Crystal record: La2Ni2Pd2Zn3Ge3 (P-3m1)

This crystal was derived from La2Pd4Zn3Ge3 (P6/mmm; itself made from LaPd2Ga3 by substitution) by replacing 50% of the Pd by Ni in an ordered pattern.

Method
PBEsol: plane-wave DFT (VASP), gave the structure
PET-OMat-S: machine-learned potential, relaxed for itself

Computing times, on virtual CPUs of a shared server
Method | k-points | One run
PBEsol (VASP) | 7×7×4 | not given
r2SCAN (GPAW) | 7×7×4 | 62 min on 8 CPUs
PET-OMat-S | n/a | under 1 s on 1 CPU
One run is the wall time to compute the 12-atom cell from scratch, at fixed geometry with those k-points, plus any analysis of its bands, orbitals and charges, which differs between methods.

The density of states is a broadened average over interpolated bands, and can be 20% or more from the value at the Fermi level itself. The properties listed below are for a state with no moment on Ni.

Structure
data_La2Ni2Pd2Zn3Ge3
_symmetry_space_group_name_H-M 'P-3m1'
_symmetry_Int_Tables_number 164
_cell_length_a 5.343
_cell_length_b 5.343
_cell_length_c 8.286
_cell_angle_alpha 90
_cell_angle_beta 90
_cell_angle_gamma 120
loop_
_atom_site_label
_atom_site_fract_x
_atom_site_fract_y
_atom_site_fract_z
Zn1 0 0.5 0.5
Ge1 0 0.5 0
Ni1 0.3333 0.6667 0.2472
Pd1 0.6667 0.3333 0.2541
La1 0 0 0.2314

Properties
Property | PBEsol | PET-OMat-S
Formation energy (eV/atom) | −0.527 | −0.516
Volume per atom (Å³) | 17.07 | 17.88
Bulk modulus (GPa) | n/a | 93
Density of states within 0.4 eV of E_F (states/eV per atom) | 0.49 | n/a

It has no band gap in PBEsol.

Stability
At 0 K, PET-OMat-S finds no imaginary vibration in a supercell of 48 atoms. Its PBEsol energy of mixing from La2Pd4Zn3Ge3 and La2Ni4Zn3Ge3 in the P6/mmm structure is +21 meV/atom.